Relaxed structures: LaCuZnGa2

In LaCuZnGa2, every Cu atom was replaced by Pd, Ag or Au. Each began in the structure of LaCuZnGa2, and the atoms and the lattice relaxed within its symmetry.

LaCuZnGa2 (I-4m2), relaxed in vdW-DF3-opt1 (Quantum ESPRESSO):
{"group": "I-4m2", "cell": {"a": 4.263, "c": 10.139}, "sites": [["Cu", "2d", 0, 0.5, 0.75], ["Ga", "4e", 0, 0, 0.3769], ["La", "2a", 0, 0, 0], ["Zn", "2c", 0, 0.5, 0.25]]}

LaCuZnGa2 (I-4m2), relaxed in LDA (GPAW):
{"group": "I-4m2", "cell": {"a": 4.223, "c": 10.05}, "sites": [["Cu", "2d", 0, 0.5, 0.75], ["Ga", "4e", 0, 0, 0.3763], ["La", "2a", 0, 0, 0], ["Zn", "2c", 0, 0.5, 0.25]]}

LaCuZnGa2 (I-4m2), relaxed in r2SCAN+D3(BJ)-ATM (our DFT code):
{"group": "I-4m2", "cell": {"a": 4.277, "c": 10.213}, "sites": [["Cu", "2d", 0, 0.5, 0.75], ["Ga", "4e", 0, 0, 0.3769], ["La", "2a", 0, 0, 0], ["Zn", "2c", 0, 0.5, 0.25]]}

LaCuZnGa2 (I-4m2), relaxed in HSE12+SOC (our DFT code):
{"group": "I-4m2", "cell": {"a": 4.324, "c": 10.312}, "sites": [["Cu", "2d", 0, 0.5, 0.75], ["Ga", "4e", 0, 0, 0.378], ["La", "2a", 0, 0, 0], ["Zn", "2c", 0, 0.5, 0.25]]}

LaCuZnGa2 (I-4m2), relaxed in vdW-DF-cx (SIESTA):
{"group": "I-4m2", "cell": {"a": 4.282, "c": 10.186}, "sites": [["Cu", "2d", 0, 0.5, 0.75], ["Ga", "4e", 0, 0, 0.3775], ["La", "2a", 0, 0, 0], ["Zn", "2c", 0, 0.5, 0.25]]}

LaPdZnGa2 (I-4m2), relaxed in LDA (GPAW):
{"group": "I-4m2", "cell": {"a": 4.292, "c": 10.082}, "sites": [["Ga", "4e", 0, 0, 0.3767], ["La", "2a", 0, 0, 0], ["Pd", "2d", 0, 0.5, 0.75], ["Zn", "2c", 0, 0.5, 0.25]]}

LaPdZnGa2 (I-4m2), relaxed in r2SCAN+D3(BJ)-ATM (our DFT code):
{"group": "I-4m2", "cell": {"a": 4.359, "c": 10.198}, "sites": [["Ga", "4e", 0, 0, 0.3774], ["La", "2a", 0, 0, 0], ["Pd", "2d", 0, 0.5, 0.75], ["Zn", "2c", 0, 0.5, 0.25]]}

LaPdZnGa2 (I-4m2), relaxed in HSE06 (our DFT code):
{"group": "I-4m2", "cell": {"a": 4.4, "c": 10.246}, "sites": [["Ga", "4e", 0, 0, 0.377], ["La", "2a", 0, 0, 0], ["Pd", "2d", 0, 0.5, 0.75], ["Zn", "2c", 0, 0.5, 0.25]]}

LaPdZnGa2 (I-4m2), relaxed in HSE12+SOC (our DFT code):
{"group": "I-4m2", "cell": {"a": 4.399, "c": 10.233}, "sites": [["Ga", "4e", 0, 0, 0.3769], ["La", "2a", 0, 0, 0], ["Pd", "2d", 0, 0.5, 0.75], ["Zn", "2c", 0, 0.5, 0.25]]}

LaAgZnGa2 (I-4m2), relaxed in PBEsol (our DFT code):
{"group": "I-4m2", "cell": {"a": 4.329, "c": 10.518}, "sites": [["Ag", "2d", 0, 0.5, 0.75], ["Ga", "4e", 0, 0, 0.383], ["La", "2a", 0, 0, 0], ["Zn", "2c", 0, 0.5, 0.25]]}

LaAgZnGa2 (I-4m2), relaxed in LDA (GPAW):
{"group": "I-4m2", "cell": {"a": 4.288, "c": 10.4}, "sites": [["Ag", "2d", 0, 0.5, 0.75], ["Ga", "4e", 0, 0, 0.382], ["La", "2a", 0, 0, 0], ["Zn", "2c", 0, 0.5, 0.25]]}

LaAgZnGa2 (I-4m2), relaxed in r2SCAN+D3(BJ)-ATM (our DFT code):
{"group": "I-4m2", "cell": {"a": 4.354, "c": 10.583}, "sites": [["Ag", "2d", 0, 0.5, 0.75], ["Ga", "4e", 0, 0, 0.3832], ["La", "2a", 0, 0, 0], ["Zn", "2c", 0, 0.5, 0.25]]}

LaAgZnGa2 (I-4m2), relaxed in HSE06 (our DFT code):
{"group": "I-4m2", "cell": {"a": 4.386, "c": 10.721}, "sites": [["Ag", "2d", 0, 0.5, 0.75], ["Ga", "4e", 0, 0, 0.3839], ["La", "2a", 0, 0, 0], ["Zn", "2c", 0, 0.5, 0.25]]}

LaAgZnGa2 (I-4m2), relaxed in HSE12+SOC (our DFT code):
{"group": "I-4m2", "cell": {"a": 4.386, "c": 10.704}, "sites": [["Ag", "2d", 0, 0.5, 0.75], ["Ga", "4e", 0, 0, 0.3839], ["La", "2a", 0, 0, 0], ["Zn", "2c", 0, 0.5, 0.25]]}

LaAuZnGa2 (I-4m2), relaxed in PBEsol (our DFT code):
{"group": "I-4m2", "cell": {"a": 4.332, "c": 10.455}, "sites": [["Au", "2d", 0, 0.5, 0.75], ["Ga", "4e", 0, 0, 0.3823], ["La", "2a", 0, 0, 0], ["Zn", "2c", 0, 0.5, 0.25]]}

LaAuZnGa2 (I-4m2), relaxed in vdW-DF3-opt1 (Quantum ESPRESSO):
{"group": "I-4m2", "cell": {"a": 4.349, "c": 10.446}, "sites": [["Au", "2d", 0, 0.5, 0.75], ["Ga", "4e", 0, 0, 0.3824], ["La", "2a", 0, 0, 0], ["Zn", "2c", 0, 0.5, 0.25]]}

LaAuZnGa2 (I-4m2), relaxed in LDA (GPAW):
{"group": "I-4m2", "cell": {"a": 4.297, "c": 10.393}, "sites": [["Au", "2d", 0, 0.5, 0.75], ["Ga", "4e", 0, 0, 0.3822], ["La", "2a", 0, 0, 0], ["Zn", "2c", 0, 0.5, 0.25]]}

LaAuZnGa2 (I-4m2), relaxed in r2SCAN+D3(BJ)-ATM (our DFT code):
{"group": "I-4m2", "cell": {"a": 4.357, "c": 10.495}, "sites": [["Au", "2d", 0, 0.5, 0.75], ["Ga", "4e", 0, 0, 0.3821], ["La", "2a", 0, 0, 0], ["Zn", "2c", 0, 0.5, 0.25]]}

LaAuZnGa2 (I-4m2), relaxed in HSE06 (our DFT code):
{"group": "I-4m2", "cell": {"a": 4.382, "c": 10.608}, "sites": [["Au", "2d", 0, 0.5, 0.75], ["Ga", "4e", 0, 0, 0.3823], ["La", "2a", 0, 0, 0], ["Zn", "2c", 0, 0.5, 0.25]]}

LaAuZnGa2 (I-4m2), relaxed in HSE12+SOC (our DFT code):
{"group": "I-4m2", "cell": {"a": 4.372, "c": 10.597}, "sites": [["Au", "2d", 0, 0.5, 0.75], ["Ga", "4e", 0, 0, 0.3822], ["La", "2a", 0, 0, 0], ["Zn", "2c", 0, 0.5, 0.25]]}

LaAuZnGa2 (I-4m2), relaxed in vdW-DF-cx (SIESTA):
{"group": "I-4m2", "cell": {"a": 4.36, "c": 10.508}, "sites": [["Au", "2d", 0, 0.5, 0.75], ["Ga", "4e", 0, 0, 0.3826], ["La", "2a", 0, 0, 0], ["Zn", "2c", 0, 0.5, 0.25]]}

LaAuZnGa2 (I-4m2), held on the lattice of LaCuZnGa2, relaxed in r2SCAN (our DFT code):
{"group": "I-4m2", "cell": {"a": 4.296, "c": 10.254}, "sites": [["Au", "2d", 0, 0.5, 0.75], ["Ga", "4e", 0, 0, 0.3823], ["La", "2a", 0, 0, 0], ["Zn", "2c", 0, 0.5, 0.25]]}

LaAuZnGa2 (I-4m2), held on the lattice of LaCuZnGa2, relaxed in PBEsol (our DFT code):
{"group": "I-4m2", "cell": {"a": 4.258, "c": 10.15}, "sites": [["Au", "2d", 0, 0.5, 0.75], ["Ga", "4e", 0, 0, 0.3825], ["La", "2a", 0, 0, 0], ["Zn", "2c", 0, 0.5, 0.25]]}

LaAuZnGa2 (I-4m2), held on the lattice of LaCuZnGa2, relaxed in LDA (GPAW):
{"group": "I-4m2", "cell": {"a": 4.223, "c": 10.05}, "sites": [["Au", "2d", 0, 0.5, 0.75], ["Ga", "4e", 0, 0, 0.3825], ["La", "2a", 0, 0, 0], ["Zn", "2c", 0, 0.5, 0.25]]}

LaAuZnGa2 (I-4m2), held on the lattice of LaCuZnGa2, relaxed in r2SCAN+D3(BJ)-ATM (our DFT code):
{"group": "I-4m2", "cell": {"a": 4.277, "c": 10.213}, "sites": [["Au", "2d", 0, 0.5, 0.75], ["Ga", "4e", 0, 0, 0.3825], ["La", "2a", 0, 0, 0], ["Zn", "2c", 0, 0.5, 0.25]]}

LaAuZnGa2 (I-4m2), held on the lattice of LaCuZnGa2, relaxed in HSE06 (our DFT code):
{"group": "I-4m2", "cell": {"a": 4.325, "c": 10.316}, "sites": [["Au", "2d", 0, 0.5, 0.75], ["Ga", "4e", 0, 0, 0.3822], ["La", "2a", 0, 0, 0], ["Zn", "2c", 0, 0.5, 0.25]]}

LaAuZnGa2 (I-4m2), held on the lattice of LaCuZnGa2, relaxed in HSE12+SOC (our DFT code):
{"group": "I-4m2", "cell": {"a": 4.324, "c": 10.312}, "sites": [["Au", "2d", 0, 0.5, 0.75], ["Ga", "4e", 0, 0, 0.3819], ["La", "2a", 0, 0, 0], ["Zn", "2c", 0, 0.5, 0.25]]}
